Crystal record: Sr2ScZrO6 (P21/c)

The starting structure is a calculated one from the Alexandria database (agm004935369).

r2SCAN: meta-GGA DFT (our DFT code), gave the structure
HSE06: hybrid DFT (our DFT code), at the r2SCAN geometry
PBEsol: plane-wave DFT (our DFT code), relaxed for itself

Computing times, on virtual CPUs of a shared AMD EPYC server
Method | k-points | One run
r2SCAN (our DFT code) | 7×6×4 | 2.2 min on 2 CPUs
r2SCAN (VASP) | 7×6×4 | not given
PBEsol (our DFT code) | 7×6×4 | 1.7 min on 2 CPUs
r2SCAN (our DFT code, second run) | 7×6×4 | 2.2 min on 1 CPU
HSE06 (our DFT code) | 7×6×4 | 5.3 min on 8 CPUs
HISS (our DFT code) | 7×6×4 | 5.5 min on 8 CPUs
One run is the wall time to compute the 20-atom cell from scratch, at fixed geometry with those k-points, plus any analysis of its bands, orbitals and charges, which differs between methods.

HSE06 tends to make a metal's bands too wide and its moments too large, so a GGA is often nearer to measurement. The density of states is a broadened average over interpolated bands, and can be 20% or more from the value at the Fermi level itself.

data_Sr2ScZrO6
_symmetry_space_group_name_H-M 'P21/c'
_symmetry_Int_Tables_number 14
_cell_length_a 5.783
_cell_length_b 5.824
_cell_length_c 10.022
_cell_angle_alpha 90
_cell_angle_beta 125.16
_cell_angle_gamma 90
loop_
_atom_site_label
_atom_site_fract_x
_atom_site_fract_y
_atom_site_fract_z
O1 0.8192 0.283 0.0363
O2 0.2463 0.2819 0.4627
O3 0.6796 0.4821 0.2496
Sc1 0 0 0
Sr1 0.243 0.5298 0.2496
Zr1 0.5 0 0.5

Property | Method and value
Formation energy (eV/atom) | r2SCAN gives −3.305, PBEsol gives −3.116
Volume per atom (Å³) | r2SCAN gives 13.80, PBEsol gives 13.55
Bulk modulus (GPa) | PBEsol gives 138
Density of states within 0.4 eV of E_F (states/eV per atom) | r2SCAN gives 0.87, HSE06 gives 0.69, PBEsol gives 0.89
Shear modulus (GPa) | PBEsol gives 67

It has no band gap in r2SCAN, and the states at the Fermi level are mainly O p. It has none in HSE06 or HISS either. The machine-learned potential MACE-MPA-0 disagrees on the shear modulus, giving 47 GPa.

At 0 K, PBEsol finds no imaginary vibration at the zone centre, though the machine-learned potential MACE-MPA-0 finds it unstable, with imaginary vibration in a supercell of 80 atoms (down to 64i cm⁻¹).